Monoclinic YAgAl from first principles

This crystal was built from YAgAl (Imm2; itself a constructed crystal) by relaxing it anew from a structure of space group C2/m.

Method
We optimised the atoms and lattice with plane-wave r2SCAN in our DFT code, keeping the symmetry. We then ran BLYP (VASP) on the result. For comparison we relaxed it with PBEsol (our DFT code) and the machine-learned potential PET-OMat-S.

Computing times, on virtual CPUs of a shared AMD EPYC server
Method | k-points | One run
r2SCAN (our DFT code) | 9×9×7 | 94 s on 1 CPU
PBEsol (our DFT code) | 9×9×7 | 67 s on 1 CPU
BLYP (VASP) | 9×9×7 | not given
r2SCAN (our DFT code, second run) | 9×9×7 | 65 s on 1 CPU
HSE12s (our DFT code) | 9×9×7 | 58 s on 8 CPUs
PET-OMat-S | n/a | under 1 s on 1 CPU
One run is the wall time to compute the 6-atom cell from scratch, at fixed geometry with those k-points, plus any analysis of its bands, orbitals and charges, which differs between methods.

The density of states is a broadened average over interpolated bands, and can be 20% or more from the value at the Fermi level itself.

Structure
Monoclinic, C2/m (No. 12), with a = 10.498 Å, b = 4.541 Å, c = 7.217 Å, β = 131.3°
Al 4i (0.6614, 0, 0.110)
Y 4i (0.0396, 0, 0.296)
Ag 4i (0.3274, 0, 0.276)

Properties
Formation energy (eV/atom): r2SCAN gives −0.457, PBEsol gives −0.449, PET-OMat-S gives −0.431
Volume per atom (Å³): r2SCAN gives 21.53, PBEsol gives 20.92, PET-OMat-S gives 21.76
Bulk modulus (GPa): r2SCAN gives 81, PBEsol gives 84, PET-OMat-S gives 72
Density of states at E_F (states/eV per atom): r2SCAN gives 0.50, PBEsol gives 0.59, BLYP gives 0.60
Shear modulus (GPa): r2SCAN gives 42, PBEsol gives 40, PET-OMat-S gives 32
Debye temperature from elasticity (K): r2SCAN gives 321, PBEsol gives 315, PET-OMat-S gives 282
Highest phonon at Γ (cm⁻¹): PBEsol gives 324, PET-OMat-S gives 318

It has no band gap in r2SCAN. It has none in HSE12s either.

Stability
At 0 K, PBEsol finds no imaginary vibration at the zone centre. In r2SCAN another structure, of space group Imm2, lies 27 meV/atom lower.